ZrV2Mn (P4/mmm)

ZrV2Mn was built from ZrNb2Mn (P4/mmm) by replacing Nb by V.

How was it computed?
VASP relaxed the cell in r2SCAN, with PBE PAW potentials (V_sv, Mn_pv, Zr_sv), a 500 eV cutoff, Gaussian smearing of 0.1 eV. That geometry also served for RPA@r2SCAN (VASP). A copy was also relaxed with PBEsol (GPAW).

Computing times, on virtual CPUs of a shared Intel Xeon server
Method | k-points | One run
r2SCAN (VASP) | 12×12×5 | not given
r2SCAN (GPAW) | 12×12×5 | 73 s on 4 CPUs
PBEsol (GPAW) | 12×12×5 | 60 s on 2 CPUs
r2SCAN (Quantum ESPRESSO) | 12×12×5 | not given
RPA@r2SCAN (VASP) | n/a | not given
PBEsol+DMFT (w2dynamics) | 18×18×8 | not given
One run is the wall time to compute the 4-atom cell from scratch, at fixed geometry with those k-points, plus any analysis of its bands, orbitals and charges, which differs between methods. The RPA's time for a cell covers about twenty starts of its program, on the primitive cell and several k-meshes, which count as one run. DMFT's k-points and times are for primitive cells, which can have fewer atoms, and one run covers its bands and all the iterations of its loop.

The properties listed below are for a state with no moment on Mn. The formation energy's elemental references include antiferromagnetic fcc Mn. The RPA's numerical error is about 5 meV per atom in a crystal with a clear gap and 15 in one without, or at times three times that, so it doesn't resolve smaller differences. Its formation energies count from magnetic elements whose own energies can be 0.1 to 0.2 eV per atom off. The density of states is a broadened average over interpolated bands, and can be 20% or more from the value at the Fermi level itself.

Where are the atoms?
data_ZrV2Mn
_symmetry_space_group_name_H-M 'P4/mmm'
_symmetry_Int_Tables_number 123
_cell_length_a 2.917
_cell_length_b 2.917
_cell_length_c 6.948
_cell_angle_alpha 90
_cell_angle_beta 90
_cell_angle_gamma 90
loop_
_atom_site_label
_atom_site_fract_x
_atom_site_fract_y
_atom_site_fract_z
Mn1 0 0 0.5
Zr1 0 0 0
V1 0.5 0.5 0.3035

What is known of its stability?
At 0 K, the machine-learned potential MACE-MPA-0 finds it unstable, with imaginary vibration in a supercell of 16 atoms (down to 32i cm⁻¹). In r2SCAN it is unstable against its elements.

What does the calculation predict?
Method | Formation energy (eV/atom) | Volume per atom (Å³) | Density of states within 0.4 eV of E_F (states/eV per atom)
r2SCAN | 0.105 | 14.78 | 1.00
PBEsol | −0.011 | 14.43 | 1.06
RPA@r2SCAN | −0.001 | n/a | n/a

It has no band gap in r2SCAN, and the states at the Fermi level are mainly V d. Dynamical mean-field theory (PBEsol+DMFT in w2dynamics; U = 6 eV and J = 0.76 eV on Mn d; U = 4.9 eV and J = 0.64 eV on V d) describes the paramagnet at 600 K. Such results depend on U and J. The paramagnet is a Fermi liquid. It has a mass enhancement of 1.2 and no large unscreened d moment.